Monoclinic PdNiSn from first principles

The starting structure is a calculated one from the Alexandria database (agm001023073).

r2SCAN: meta-GGA DFT (our DFT code), gave the structure
HSE06: hybrid DFT (our DFT code), at the r2SCAN geometry
PBEsol: plane-wave DFT (our DFT code), relaxed for itself
PET-OMat-S: machine-learned potential, relaxed for itself

Computing times, on virtual CPUs of a shared AMD EPYC server
Method | k-points | One run
r2SCAN (our DFT code) | 10×10×6 | 98 s on 1 CPU
r2SCAN (GPAW) | 10×10×6 | not given
PBEsol (our DFT code) | 10×10×6 | 82 s on 1 CPU
r2SCAN (our DFT code, second run) | 10×10×6 | 59 s on 1 CPU
HSE06 (our DFT code) | 10×10×6 | 54 s on 8 CPUs
PET-OMat-S | n/a | under 1 s on 1 CPU
One run is the wall time to compute the 6-atom cell from scratch, at fixed geometry with those k-points, plus any analysis of its bands, orbitals and charges, which differs between methods.

The properties listed below are for a state with no moment on Ni. HSE06 tends to make a metal's bands too wide and its moments too large, so a GGA is often nearer to measurement. The density of states is a broadened average over interpolated bands, and can be 20% or more from the value at the Fermi level itself.

{"space_group": "P21/m (No. 11)", "abc_angstrom": [3.936, 3.764, 6.402], "angles": [90, 98.94, 90], "sites": [["Ni", "2e", 0.2496, 0.75, 0.4948], ["Pd", "2e", 0.1668, 0.25, 0.1654], ["Sn", "2e", 0.3179, 0.25, 0.7672]]}

Property | Method and value
Formation energy (eV/atom) | r2SCAN gives −0.306, PBEsol gives −0.376, PET-OMat-S gives −0.345
Volume per atom (Å³) | r2SCAN gives 15.62, PBEsol gives 15.27, PET-OMat-S gives 15.99
Bulk modulus (GPa) | PBEsol gives 150, PET-OMat-S gives 126
Density of states at E_F (states/eV per atom) | r2SCAN gives 0.37, HSE06 gives 0.30, PBEsol gives 0.42
Shear modulus (GPa) | PBEsol gives 44, PET-OMat-S gives 40
Debye temperature from elasticity (K) | PBEsol gives 280, PET-OMat-S gives 269
Highest phonon at Γ (cm⁻¹) | PBEsol gives 233, PET-OMat-S gives 221

It has no band gap in r2SCAN. It has none in HSE06 either.

At 0 K, PBEsol finds no imaginary vibration at the zone centre.